Relaxed structures: LaAg2Zn

Films of LaAg2Zn were cut with (10-10) or (11-20) faces. Each has the bulk's composition, and bare surfaces. Indices refer to the conventional cell of the ordered crystal (R-3m). The in-plane lattice was held at the bulk's, and all atoms relaxed.

LaAg2Zn (R-3m), relaxed in r2SCAN+D4:
{"group": "R-3m", "cell": {"a": 4.608, "c": 14.572}, "sites": [["Ag", "6c", 0, 0, 0.2116], ["La", "3a", 0, 0, 0], ["Zn", "3b", 0, 0, 0.5]]}

The (10-10) surface of LaAg2Zn (R-3m), 7.9 Å film, relaxed in r2SCAN+D4:
24
Lattice="14.5853 0 0 0 4.6061 0 0 0 19.6012" pbc="T T F"
Ag 8.874 2.303 6.649
Zn 13.51 2.303 6.668
La 5.197 2.303 6.976
Ag 1.686 2.303 7.279
Ag 0.077 0 7.4
Ag 7.484 0 7.434
La 11.122 0 7.438
Zn 3.04 0 7.826
Zn 7.749 2.303 9.015
Ag 3.318 2.303 9.537
Ag 10.513 2.303 9.55
La 13.845 2.303 9.592
La 5.602 0 10.009
Ag 1.544 0 10.064
Ag 8.934 0 10.052
Zn 11.698 0 10.587
Zn 1.821 2.303 11.776
Ag 4.784 2.303 12.201
La 8.325 2.303 12.163
Ag 11.963 2.303 12.167
Ag 3.176 0 12.322
La 14.25 0 12.625
Zn 5.937 0 12.933
Ag 10.573 0 12.952

The (11-20) surface of LaAg2Zn (R-3m), 11.4 Å film, relaxed in r2SCAN+D4:
20
Lattice="7.2059 -0.0109 0 -1.3092 5.3847 0 0 0 22.1469" pbc="T T F"
Ag 5.041 0.432 6.478
Ag 0.856 4.942 6.478
Zn -0.655 2.692 6.591
La 2.948 2.687 6.553
La 0 0 8.741
Zn 3.603 -0.005 8.757
Ag 5.075 2.303 8.822
Ag 0.822 3.071 8.822
Ag 5.056 0.372 11.073
Zn -0.655 2.692 11.073
La 2.948 2.687 11.073
Ag 0.841 5.002 11.073
Ag 5.075 2.303 13.325
Ag 0.822 3.071 13.325
La 0 0 13.406
Zn 3.603 -0.005 13.39
Zn -0.655 2.692 15.556
La 2.948 2.687 15.594
Ag 5.041 0.432 15.669
Ag 0.856 4.942 15.669
